Relaxed structures: BaTaNb2O6

One point defect at a time was put into BaTaNb2O6: O vacancy (next to 2 Nb and 2 Ta); Nb vacancy; Nb interstitial. The perfect cell has 30 atoms. Its lattice was held, and the atoms relaxed.

A neutral O vacancy (next to 2 Nb and 2 Ta) in BaTaNb2O6 (Amm2), 30-atom cell, relaxed in LDA:
29
Lattice="3.5815 -5.8842 0.6977 3.5815 5.8842 0.6977 -1.6797 0 8.6227" pbc="T T T"
Ba 0.487 -0.019 0.921
O 4.602 -1.249 1.686
O 4.484 1.309 1.711
O 1.87 1.276 2.733
O 1.882 -1.286 2.755
O 3.066 -3.682 2.862
Ta 3.307 0.022 2.917
O 3.055 3.653 2.888
Nb 4.809 -2.788 3.243
Nb 4.838 2.781 3.18
Ba -0.639 -0.009 3.663
O 4.03 -1.226 4.572
O 1.357 -1.286 5.45
O 1.337 1.276 5.467
O 2.494 -3.682 5.796
Ta 2.739 0.022 5.836
O 2.494 3.653 5.767
Nb 4.253 -2.788 6.096
Nb 4.257 2.781 6.166
Ba -0.624 -0.019 6.626
O 3.377 1.309 7.394
O 3.477 -1.249 7.462
O 0.82 -1.295 8.422
O 0.798 1.274 8.418
O 1.976 -3.686 8.647
O 1.968 3.664 8.645
Ta 2.257 0.001 8.702
Nb 3.741 -2.796 8.991
Nb 3.741 2.773 8.991

A neutral Nb vacancy in BaTaNb2O6 (Amm2), 30-atom cell, relaxed in LDA:
29
Lattice="3.5815 -5.8842 0.6977 3.5815 5.8842 0.6977 -1.6797 0 8.6227" pbc="T T T"
Ba 0.349 0.093 0.869
O 4.767 -1.008 1.323
O 4.313 1.627 1.262
O 2.305 0.139 2.745
O 3.003 -2.588 2.881
Ta 3.791 -0.84 3.034
O 3.562 3.856 2.989
Nb 4.783 2.538 3.227
O 5.267 0.545 3.322
Ba -0.212 0.093 3.749
O 3.61 1.627 4.872
O 4.054 -1.008 4.987
O 1.395 -1.065 5.294
O 1.16 1.415 5.579
O 2.478 -3.466 5.713
O 2.525 3.945 5.822
Ta 2.669 0.218 5.898
Nb 4.261 3.009 6.105
Nb 4.25 -2.63 6.289
Ba 2.492 -5.555 7.256
O 3.381 -1.035 7.429
O 3.513 1.467 7.455
O 0.628 1.415 8.31
Ta 2.146 0.218 8.581
O 1.985 3.945 8.598
O 1.9 -3.466 8.681
O 0.739 -1.065 8.663
Nb 3.759 -2.63 8.812
Nb 3.7 3.009 8.987

A neutral Nb interstitial in BaTaNb2O6 (Amm2), 30-atom cell, relaxed in LDA:
31
Lattice="3.5815 -5.8842 0.6977 3.5815 5.8842 0.6977 -1.6797 0 8.6227" pbc="T T T"
Ba 0.128 0.12 0.829
Nb 3.204 -2.282 1.428
O 4.385 1.388 1.658
O 4.947 -1.021 1.768
O 1.912 -1.279 2.743
O 1.907 1.272 2.677
O 3.106 3.831 2.904
O 3.026 -3.625 3.011
Ta 3.393 0.027 3.003
Nb 4.634 2.751 3.321
Nb 4.876 -2.768 3.374
Ba -0.084 0.034 3.779
O 4.086 -1.246 4.604
O 4.061 1.247 4.631
O 1.399 -1.262 5.551
O 1.439 1.289 5.559
O 2.588 -3.667 5.783
Ta 2.862 -0.016 5.836
O 2.58 3.691 5.781
Nb 4.367 -2.805 6.13
Nb 4.358 2.807 6.128
Ba -0.641 0.034 6.637
O 3.534 -1.246 7.438
O 3.521 1.247 7.404
O 0.821 -1.279 8.347
O 0.791 1.272 8.406
O 1.953 -3.625 8.517
O 1.987 3.831 8.646
Ta 2.291 0.027 8.662
Nb 3.56 2.751 8.833
Nb 3.804 -2.768 8.875
